Relaxed structures: In2GaAs3

In In2GaAs3, one As atom in 15 (next to 2 Ga and 2 In) was replaced by P, S or Se. All runs used one cell of 30 atoms, in which the atoms and the lattice relaxed.

P substituting for As (next to 2 Ga and 2 In) in In2GaAs3 (I-4m2), 1 in 15, relaxed in PBEsol (VASP):
30
Lattice="-4.1884 -8.3632 0 8.3771 -4.1818 0 2.0944 -6.2725 8.9508" pbc="T T T"
Ga -0.003 -8.426 0.033
Ga 4.188 -8.348 0
Ga 0.001 -4.197 0
Ga 4.192 -4.118 0.033
Ga 0 0 0
P 0 -10.454 1.338
As 4.173 -10.446 1.344
As -0.008 -6.3 1.344
As 4.197 -6.245 1.344
As 0.016 -2.099 1.344
In -2.041 -10.457 2.873
In 2.041 -10.451 2.873
In 6.272 -10.456 2.919
In 2.094 -6.272 2.912
In 6.294 -6.271 2.919
As 6.284 -12.561 4.468
As 2.093 -12.529 4.468
As 2.077 -8.372 4.466
As 6.283 -8.363 4.482
As 2.112 -4.173 4.466
In 0.009 -12.555 6.043
In 4.189 -12.545 6.036
In -0.009 -8.354 6.043
In 4.175 -8.373 6.027
In 8.391 -8.353 6.027
As 0.005 -14.652 7.618
As 4.178 -14.638 7.621
As 0 -10.454 7.611
As 4.2 -10.452 7.621
As 8.373 -10.438 7.618

S substituting for As (next to 2 Ga and 2 In) in In2GaAs3 (I-4m2), 1 in 15, relaxed in PBEsol (VASP):
30
Lattice="-4.1995 -8.4257 0 8.3964 -4.2116 0 2.0984 -6.3187 8.9602" pbc="T T T"
Ga 4.197 -12.637 0.012
Ga 4.195 -8.405 -0.001
Ga 0.002 -4.232 -0.001
S -0.001 -10.532 1.333
As 4.165 -10.52 1.327
As 0.032 -2.117 1.327
As -0.018 -6.33 1.355
As 4.214 -6.307 1.355
In -2.097 -10.537 2.931
In 2.094 -10.526 2.931
In 6.264 -10.526 2.914
In 2.098 -6.319 2.906
In 6.33 -6.323 2.914
As 2.085 -12.641 4.475
As 6.309 -12.634 4.475
As 2.058 -8.414 4.478
As 6.297 -8.424 4.473
As 2.139 -4.224 4.478
In 4.197 -12.637 6.041
In 4.187 -8.434 6.019
In 8.407 -8.415 6.019
In 0.016 -12.646 6.08
In -0.018 -8.417 6.08
As -0.009 -14.776 7.625
As 4.196 -14.753 7.615
As -0.001 -10.532 7.63
As 4.198 -10.521 7.615
As 8.403 -10.498 7.625
Ga 2.096 -14.728 8.946
Ga 6.298 -10.546 8.946

Se substituting for As (next to 2 Ga and 2 In) in In2GaAs3 (I-4m2), 1 in 15, relaxed in PBEsol (VASP):
30
Lattice="-4.2105 -8.4515 0 8.419 -4.2248 0 2.1043 -6.3381 8.9862" pbc="T T T"
Ga 4.209 -12.676 0.01
Se -0.001 -10.564 1.344
As 4.195 -10.561 1.331
As 0.014 -2.115 1.331
As 4.217 -6.357 1.359
As -0.009 -6.319 1.359
In 6.294 -10.557 2.918
In 2.104 -6.338 2.917
In 6.334 -6.344 2.918
In -2.169 -10.566 2.989
In 2.167 -10.562 2.989
As 2.093 -12.696 4.497
As 6.324 -12.656 4.497
As 6.314 -8.451 4.481
As 2.086 -8.431 4.503
As 2.122 -4.245 4.503
In 8.413 -8.452 6.047
In 4.215 -8.449 6.047
In 0.005 -12.672 6.086
In 4.209 -12.676 6.058
In -0.007 -8.455 6.086
As -0.013 -14.801 7.636
As 4.218 -14.795 7.625
As -0.001 -10.564 7.65
As 4.199 -10.557 7.625
As 8.43 -10.552 7.636
Ga 2.105 -14.698 8.93
Ga 6.313 -10.654 8.93
Ga 6.312 -14.787 8.984
Ga 2.106 -10.566 8.984
